Relaxed structures: YPd2Al

One point defect at a time was put into YPd2Al: Y-on-Al antisite; Al-on-Y antisite; Y-on-Pd antisite. The perfect cell has 32 atoms. Its lattice was held, and the atoms relaxed.

A neutral Y-on-Al antisite in YPd2Al (P63/mmc), 32-atom cell, relaxed in r2SCAN:
{"group": "P-3m1", "cell": {"a": 8.698, "c": 9.14}, "sites": [["Al", "1b", 0, 0, 0.5], ["Al", "3e", 0, 0.5, 0], ["Al", "3f", 0, 0.5, 0.5], ["Pd", "2d", "1/3", "2/3", 0.083], ["Pd", "2d", "1/3", "2/3", 0.4251], ["Pd", "6i", 0.1659, 0.3318, 0.5809], ["Pd", "6i", 0.1739, 0.3478, 0.9162], ["Y", "1a", 0, 0, 0], ["Y", "2d", "1/3", "2/3", 0.7452], ["Y", "6i", 0.1714, 0.3427, 0.2556]]}

A neutral Y-on-Al antisite in YPd2Al (P63/mmc), 32-atom cell, relaxed in PBEsol:
{"group": "P-3m1", "cell": {"a": 8.656, "c": 9.005}, "sites": [["Al", "1b", 0, 0, 0.5], ["Al", "3e", 0, 0.5, 0], ["Al", "3f", 0, 0.5, 0.5], ["Pd", "2d", "1/3", "2/3", 0.083], ["Pd", "2d", "1/3", "2/3", 0.4237], ["Pd", "6i", 0.1659, 0.3318, 0.5815], ["Pd", "6i", 0.1734, 0.3467, 0.9154], ["Y", "1a", 0, 0, 0], ["Y", "2d", "1/3", "2/3", 0.7456], ["Y", "6i", 0.1711, 0.3422, 0.2548]]}

A neutral Al-on-Y antisite in YPd2Al (P63/mmc), 32-atom cell, relaxed in r2SCAN:
{"group": "P-6m2", "cell": {"a": 8.698, "c": 9.14}, "sites": [["Al", "1a", 0, 0, 0], ["Al", "2h", "1/3", "2/3", 0.2508], ["Al", "6n", 0.3345, 0.1673, 0.2473], ["Pd", "2g", 0, 0, 0.3229], ["Pd", "2i", "2/3", "1/3", 0.1709], ["Pd", "6n", 0.0028, 0.5014, 0.3252], ["Pd", "6n", 0.1599, 0.3198, 0.1615], ["Y", "1f", "2/3", "1/3", 0.5], ["Y", "3j", 0.0037, 0.5019, 0], ["Y", "3k", 0.1645, 0.3291, 0.5]]}

A neutral Al-on-Y antisite in YPd2Al (P63/mmc), 32-atom cell, relaxed in PBEsol:
{"group": "P-6m2", "cell": {"a": 8.656, "c": 9.005}, "sites": [["Al", "1a", 0, 0, 0], ["Al", "2h", "1/3", "2/3", 0.2508], ["Al", "6n", 0.3349, 0.1674, 0.2476], ["Pd", "2g", 0, 0, 0.3238], ["Pd", "2i", "2/3", "1/3", 0.1694], ["Pd", "6n", 0.0025, 0.5013, 0.3267], ["Pd", "6n", 0.1602, 0.3205, 0.1616], ["Y", "1f", "2/3", "1/3", 0.5], ["Y", "3j", 0.004, 0.502, 0], ["Y", "3k", 0.1645, 0.3289, 0.5]]}

A neutral Y-on-Pd antisite in YPd2Al (P63/mmc), 32-atom cell, relaxed in r2SCAN:
{"group": "P3m1", "cell": {"a": 8.698, "c": 9.14}, "sites": [["Al", "1b", "1/3", "2/3", 0.0197], ["Al", "1b", "1/3", "2/3", 0.4974], ["Al", "3d", 0.3306, 0.1653, 0.9928], ["Al", "3d", 0.3567, 0.1783, 0.4797], ["Pd", "1a", 0, 0, 0.9067], ["Pd", "1c", "2/3", "1/3", 0.0774], ["Pd", "1c", "2/3", "1/3", 0.407], ["Pd", "3d", 0.1621, 0.3242, 0.4324], ["Pd", "3d", 0.1653, 0.3305, 0.0801], ["Pd", "3d", 0.5003, 0.0006, 0.5756], ["Pd", "3d", 0.5016, 0.0032, 0.9295], ["Y", "1a", 0, 0, 0.239], ["Y", "1a", 0, 0, 0.5967], ["Y", "1c", "2/3", "1/3", 0.746], ["Y", "3d", 0.0049, 0.5025, 0.249], ["Y", "3d", 0.1855, 0.371, 0.7642]]}

A neutral Y-on-Pd antisite in YPd2Al (P63/mmc), 32-atom cell, relaxed in PBEsol:
{"group": "P3m1", "cell": {"a": 8.656, "c": 9.005}, "sites": [["Al", "1b", "1/3", "2/3", 0.0198], ["Al", "1b", "1/3", "2/3", 0.4948], ["Al", "3d", 0.3313, 0.1656, 0.9935], ["Al", "3d", 0.355, 0.1775, 0.4799], ["Pd", "1a", 0, 0, 0.9095], ["Pd", "1c", "2/3", "1/3", 0.0782], ["Pd", "1c", "2/3", "1/3", 0.4073], ["Pd", "3d", 0.1626, 0.3251, 0.4302], ["Pd", "3d", 0.1654, 0.3308, 0.0816], ["Pd", "3d", 0.5003, 0.0006, 0.5769], ["Pd", "3d", 0.5014, 0.0028, 0.928], ["Y", "1a", 0, 0, 0.2402], ["Y", "1a", 0, 0, 0.5985], ["Y", "1c", "2/3", "1/3", 0.7462], ["Y", "3d", 0.004, 0.502, 0.249], ["Y", "3d", 0.1852, 0.3704, 0.7628]]}
